Relaxed structures from a DFT study of interstitial Ta in ZnSe (F-43m)

They can include metastable forms and reference structures, such as a clean host or a free molecule. Learned potentials proposed many of the starting structures, and made any amorphous part.

A periodic cell (Se27TaZn27, charge +3, net moment 2 μB), relaxed in DD-RSH-CAM:
55
Lattice="-8.4998 0 8.4998 0 8.4998 8.4998 -8.4998 8.4998 0" pbc="T T T"
Zn -5.71 5.719 0.013
Zn -2.773 0.047 2.774
Zn -5.641 2.862 2.833
Zn -8.459 5.721 2.771
Zn -2.839 5.673 2.836
Se -4.238 4.258 4.238
Se -7.055 7.084 4.233
Se -9.914 9.933 4.246
Zn -2.836 2.861 5.641
Zn -5.638 5.673 5.639
Zn -8.501 8.491 5.576
Zn -5.702 0.044 5.699
Zn -8.468 2.814 5.684
Zn -0.017 5.718 5.704
Zn -11.133 5.86 5.814
Zn -5.904 11.184 5.886
Se -7.054 4.258 7.054
Se -4.227 7.085 7.053
Se -12.735 9.934 7.061
Se -9.91 12.744 7.067
Se -9.809 7.162 7.176
Se -7.173 9.781 7.181
Zn -8.49 0.025 8.487
Zn -11.292 2.82 8.499
Zn -5.688 2.814 8.468
Zn -8.488 5.577 8.489
Zn -2.77 5.72 8.459
Zn -11.412 8.493 8.478
Zn -5.565 8.491 8.501
Zn -8.492 11.39 8.49
Se -7.171 7.166 9.804
Se -9.807 9.783 9.805
Se -9.923 4.256 9.922
Se -12.75 7.082 9.922
Se -15.577 9.935 9.9
Se -4.24 9.937 9.914
Se -7.067 12.744 9.909
Se -9.898 15.6 9.899
Se -12.713 12.747 9.988
Zn -5.837 5.852 11.148
Zn -11.079 11.199 11.085
Zn -8.509 2.813 11.291
Zn -14.194 8.517 11.286
Zn -8.479 8.493 11.407
Se -9.923 7.083 12.746
Se -7.06 9.934 12.731
Se -12.741 10.069 12.738
Ta -12.74 12.744 12.741
Se -9.977 12.747 12.713
Se -12.737 15.5 12.737
Se -15.496 12.743 12.766
Zn -11.286 8.522 14.185
Se -12.768 12.747 15.48
Se -9.899 9.936 15.575
Se -15.579 15.601 15.575

A periodic cell (Se27TaZn27, charge +2, net moment 3 μB), relaxed in DD-RSH-CAM:
55
Lattice="-8.4998 0 8.4998 0 8.4998 8.4998 -8.4998 8.4998 0" pbc="T T T"
Zn -2.794 0.021 2.795
Zn -5.649 2.855 2.829
Zn -8.483 5.706 2.788
Se -4.239 4.256 4.239
Se -7.063 7.079 4.231
Se -9.913 9.931 4.238
Zn -2.83 2.855 5.646
Zn -5.648 5.672 5.645
Zn -8.489 8.506 5.584
Zn -5.684 0.021 5.682
Zn -8.491 2.823 5.67
Zn -11.159 5.854 5.817
Zn -5.83 11.181 5.827
Se -7.059 4.246 7.058
Se -4.23 7.079 7.06
Se -12.739 9.931 7.063
Se -9.911 12.754 7.065
Se -9.81 7.168 7.167
Se -7.152 9.825 7.157
Zn -8.491 0.021 8.487
Zn -11.306 2.824 8.487
Zn -5.673 2.821 8.486
Zn -8.488 5.588 8.488
Zn -14.189 5.705 8.495
Zn -2.789 5.704 8.48
Zn -11.395 8.505 8.487
Zn -5.579 8.506 8.488
Zn -8.488 11.4 8.488
Se -7.165 7.171 9.808
Se -9.821 9.825 9.822
Se -9.917 4.247 9.918
Se -12.746 7.079 9.915
Se -15.575 9.924 9.902
Se -4.236 9.932 9.914
Se -7.066 12.756 9.912
Se -9.9 15.599 9.899
Se -12.727 12.758 9.959
Zn -11.151 11.181 11.145
Zn -5.82 5.852 11.157
Zn -8.49 2.821 11.304
Zn -11.332 5.671 11.33
Zn -14.18 8.512 11.297
Zn -8.487 8.505 11.393
Se -9.914 7.079 12.745
Se -7.063 9.931 12.74
Se -12.74 9.983 12.736
Ta -12.739 12.763 12.737
Se -9.962 12.76 12.725
Se -12.738 15.54 12.739
Se -15.516 12.757 12.75
Zn -8.496 5.704 14.187
Zn -11.3 8.514 14.174
Se -12.751 12.76 15.516
Se -9.904 9.925 15.573
Se -15.578 15.599 15.577

A periodic cell (Se27TaZn27, charge +1, net moment 2 μB), relaxed in DD-RSH-CAM:
55
Lattice="-8.4998 0 8.4998 0 8.4998 8.4998 -8.4998 8.4998 0" pbc="T T T"
Zn -2.825 0.017 2.836
Zn -5.681 2.856 2.849
Zn -2.862 5.681 2.851
Zn -8.52 11.328 2.857
Se -7.093 7.08 4.241
Se -4.261 4.252 4.268
Se -9.933 9.916 4.275
Zn -8.512 8.49 5.632
Zn -5.692 0.017 5.699
Zn -2.847 2.844 5.679
Zn -5.678 5.681 5.668
Zn -8.527 14.186 5.727
Zn -11.204 5.847 5.826
Zn -5.868 11.181 5.848
Se -7.086 4.241 7.074
Se -4.24 7.079 7.078
Se -12.754 9.917 7.092
Se -9.921 12.729 7.105
Se -9.826 7.128 7.202
Se -7.149 9.785 7.205
Zn -8.524 0.051 8.501
Zn -8.493 5.58 8.537
Zn -11.399 8.489 8.514
Zn -5.59 8.471 8.543
Zn -14.169 11.331 8.505
Zn -8.503 11.356 8.522
Zn -11.298 14.188 8.499
Zn -5.717 14.193 8.492
Se -9.953 4.24 9.944
Se -12.787 7.079 9.935
Se -7.146 7.122 9.883
Se -9.823 9.784 9.873
Se -15.606 9.95 9.918
Se -4.253 9.94 9.938
Se -12.657 12.69 9.903
Se -7.098 12.758 9.931
Se -9.925 15.618 9.909
Zn -5.814 5.779 11.222
Zn -11.175 11.187 11.151
Zn -14.204 8.538 11.324
Zn -8.536 14.195 11.312
Zn -8.488 8.472 11.437
Se -12.784 10.018 12.739
Ta -12.835 12.822 12.691
Se -10.022 12.771 12.725
Se -9.95 7.078 12.787
Se -7.093 9.94 12.775
Se -12.702 15.604 12.823
Se -15.625 12.686 12.87
Zn -11.357 8.552 14.169
Zn -8.549 11.358 14.162
Se -12.802 12.77 15.507
Se -9.947 9.949 15.581
Se -15.616 15.617 15.6
Zn -11.365 11.357 16.982

A periodic cell (Se27TaZn27, net moment 1 μB), relaxed in DD-RSH-CAM:
55
Lattice="-8.4998 0 8.4998 0 8.4998 8.4998 -8.4998 8.4998 0" pbc="T T T"
Zn -2.831 0.042 2.838
Zn -5.685 2.85 2.841
Zn -2.854 5.69 2.851
Zn -8.482 11.368 2.886
Se -7.086 7.077 4.225
Se -4.262 4.251 4.265
Se -9.921 9.937 4.268
Zn -8.547 8.451 5.614
Zn -5.692 0.043 5.693
Zn -2.841 2.847 5.687
Zn -5.673 5.691 5.674
Zn -8.496 14.169 5.734
Zn -11.263 5.769 5.757
Zn -5.881 11.185 5.887
Se -7.076 4.243 7.081
Se -9.891 7.072 7.139
Se -4.221 7.075 7.088
Se -12.762 9.938 7.105
Se -9.912 12.729 7.115
Se -7.179 9.729 7.187
Zn -8.525 0.084 8.501
Zn -8.514 5.593 8.513
Zn -11.418 8.453 8.481
Zn -5.605 8.453 8.549
Zn -8.514 11.309 8.514
Zn -14.14 11.371 8.547
Zn -11.289 14.17 8.533
Zn -5.747 14.181 8.496
Se -9.846 9.732 9.849
Se -9.947 4.241 9.949
Se -12.806 7.075 9.939
Se -7.14 7.08 9.889
Se -4.261 9.94 9.925
Se -15.596 9.97 9.93
Se -12.636 12.704 9.95
Se -7.114 12.731 9.912
Se -9.916 15.644 9.911
Zn -11.137 11.193 11.152
Zn -5.765 5.79 11.271
Zn -14.18 8.572 11.348
Zn -8.525 14.183 11.282
Zn -8.482 8.455 11.42
Se -9.943 12.723 12.635
Se -9.941 7.074 12.804
Se -7.102 9.94 12.763
Se -12.773 10.053 12.755
Ta -12.773 12.844 12.754
Se -12.757 15.697 12.77
Se -15.579 12.7 12.889
Zn -8.542 11.379 14.138
Zn -11.361 8.575 14.165
Se -9.946 9.982 15.579
Se -12.897 12.718 15.577
Se -15.618 15.644 15.608
Zn -11.389 11.379 16.98

A periodic cell (Se27TaZn27, charge -1), relaxed in DD-RSH-CAM:
55
Lattice="-8.4998 0 8.4998 0 8.4998 8.4998 -8.4998 8.4998 0" pbc="T T T"
Zn -0.074 0.117 0.067
Zn -2.88 2.881 0.071
Zn -5.831 5.835 0.33
Zn -5.683 2.845 2.836
Zn -8.494 5.743 2.841
Zn -5.715 8.514 2.842
Zn -2.868 0.065 2.867
Zn -0.071 2.884 2.881
Se -4.248 4.25 4.247
Se -7.088 7.107 4.272
Se -9.918 9.912 4.296
Zn -8.484 2.847 5.699
Zn -2.841 2.847 5.684
Zn -5.657 5.669 5.656
Zn -2.84 8.508 5.708
Zn -5.761 0.285 5.759
Zn -0.323 5.821 5.812
Zn -8.521 8.488 5.793
Se -9.981 6.854 6.879
Se -6.898 9.944 6.905
Se -7.086 4.267 7.083
Se -4.269 7.106 7.085
Se -12.716 9.95 7.17
Se -9.974 12.726 7.186
Zn -11.259 8.327 8.321
Zn -8.338 11.277 8.336
Zn -5.708 2.846 8.483
Zn -2.838 5.744 8.491
Zn -8.49 5.804 8.504
Zn -5.797 8.478 8.526
Se -9.675 9.664 9.68
Se -12.51 12.534 9.73
Se -9.915 4.291 9.915
Se -4.292 9.909 9.917
Se -9.949 15.632 9.949
Se -6.862 6.843 9.996
Se -12.718 7.194 9.97
Se -15.608 9.986 9.97
Se -7.19 12.726 9.978
Zn -11.061 11.069 11.067
Zn -11.339 5.689 11.334
Zn -8.314 8.319 11.252
Zn -13.579 13.535 11.549
Se -12.545 9.767 12.544
Se -9.742 12.548 12.52
Se -9.965 7.189 12.712
Se -7.169 9.949 12.711
Se -16.029 12.902 12.944
Se -12.879 15.956 12.886
Zn -11.506 13.595 13.65
Zn -13.711 11.432 13.728
Ta -13.968 13.915 13.987
Se -9.972 9.988 15.601
Se -15.632 15.649 15.627
Se -12.944 12.919 16.054
